Relaxed structures: RuGe

The crystal structure of RuGe was changed from P213 to NiAs type, zinc blende or wurtzite. The composition was held, and the atoms and the lattice relaxed within each structure's symmetry.

RuGe (P63/mmc), started as NiAs type, unstable to distortion according to a learned potential, relaxed in PBEsol (Quantum ESPRESSO):
{"group": "P6_3/mmc", "cell": {"a": 3.41, "c": 6.007}, "sites": [["Ge", "2c", "1/3", "2/3", 0.25], ["Ru", "2a", 0, 0, 0]]}
